Relaxed structures: CuO

The amount of N in CuO was varied, by putting it in place of one O atom in cells of 32, 16 and 8 atoms. In each cell the atoms and the lattice relaxed.

CuO (P42/mmc), relaxed in PBE (VASP):
{"group": "P4_2/mmc", "cell": {"a": 2.952, "c": 5.161}, "sites": [["Cu", "2c", 0, 0.5, 0], ["O", "2f", 0.5, 0.5, 0.25]]}

N substituting for O in CuO (P42/mmc), 6.25% N, relaxed in PBE (VASP):
{"group": "I-42m", "cell": {"a": 8.341, "c": 10.301}, "sites": [["Cu", "8i", 0.1234, 0.1234, 0.879], ["Cu", "8i", 0.1253, 0.1253, 0.3747], ["Cu", "16j", 0.1248, 0.3747, 0.6256], ["N", "2a", 0, 0, 0], ["O", "2b", 0, 0, 0.5], ["O", "4c", 0, 0.5, 0], ["O", "4d", 0, 0.5, 0.25], ["O", "4e", 0, 0, 0.2478], ["O", "8i", 0.2489, 0.2489, 0.7509], ["O", "8i", 0.2499, 0.2499, 0.5007]]}

N substituting for O in CuO (P42/mmc), 12.5% N, relaxed in PBE (VASP):
{"group": "I-4m2", "cell": {"a": 5.893, "c": 10.281}, "sites": [["Cu", "8i", 0, 0.2482, 0.122], ["Cu", "8i", 0, 0.2492, 0.6256], ["N", "2a", 0, 0, 0], ["O", "2b", 0, 0, 0.5], ["O", "2c", 0, 0.5, 0.25], ["O", "2d", 0, 0.5, 0.75], ["O", "4e", 0, 0, 0.2481], ["O", "4f", 0, 0.5, 0.5004]]}

N substituting for O in CuO (P42/mmc), 25% N, relaxed in PBE (VASP):
{"group": "I-42m", "cell": {"a": 4.161, "c": 10.235}, "sites": [["Cu", "8i", 0.2461, 0.2461, 0.1226], ["N", "2a", 0, 0, 0], ["O", "2b", 0, 0, 0.5], ["O", "4e", 0, 0, 0.25]]}
